Relaxed structures: Rb2O

In Rb2O, every O atom was replaced by Se or Te. Each began in the structure of Rb2O, and the atoms and the lattice relaxed within its symmetry.

Rb2O (Fm-3m), relaxed in mBEEF (VASP):
{"group": "Fm-3m", "cell": {"a": 6.853}, "sites": [["O", "4a", 0, 0, 0], ["Rb", "8c", 0.25, 0.25, 0.25]]}

Rb2Se (Fm-3m), relaxed in r2SCAN (VASP):
{"group": "Fm-3m", "cell": {"a": 8.053}, "sites": [["Rb", "8c", 0.25, 0.25, 0.25], ["Se", "4a", 0, 0, 0]]}

Rb2Se (Fm-3m), relaxed in WC (Quantum ESPRESSO):
{"group": "Fm-3m", "cell": {"a": 7.952}, "sites": [["Rb", "8c", 0.25, 0.25, 0.25], ["Se", "4a", 0, 0, 0]]}

Rb2Se (Fm-3m), relaxed in mBEEF (VASP):
{"group": "Fm-3m", "cell": {"a": 8.096}, "sites": [["Rb", "8c", 0.25, 0.25, 0.25], ["Se", "4a", 0, 0, 0]]}

Rb2Te (Fm-3m), relaxed in r2SCAN (VASP):
{"group": "Fm-3m", "cell": {"a": 8.558}, "sites": [["Rb", "8c", 0.25, 0.25, 0.25], ["Te", "4a", 0, 0, 0]]}

Rb2Te (Fm-3m), relaxed in WC (Quantum ESPRESSO):
{"group": "Fm-3m", "cell": {"a": 8.444}, "sites": [["Rb", "8c", 0.25, 0.25, 0.25], ["Te", "4a", 0, 0, 0]]}

Rb2Te (Fm-3m), relaxed in mBEEF (VASP):
{"group": "Fm-3m", "cell": {"a": 8.59}, "sites": [["Rb", "8c", 0.25, 0.25, 0.25], ["Te", "4a", 0, 0, 0]]}
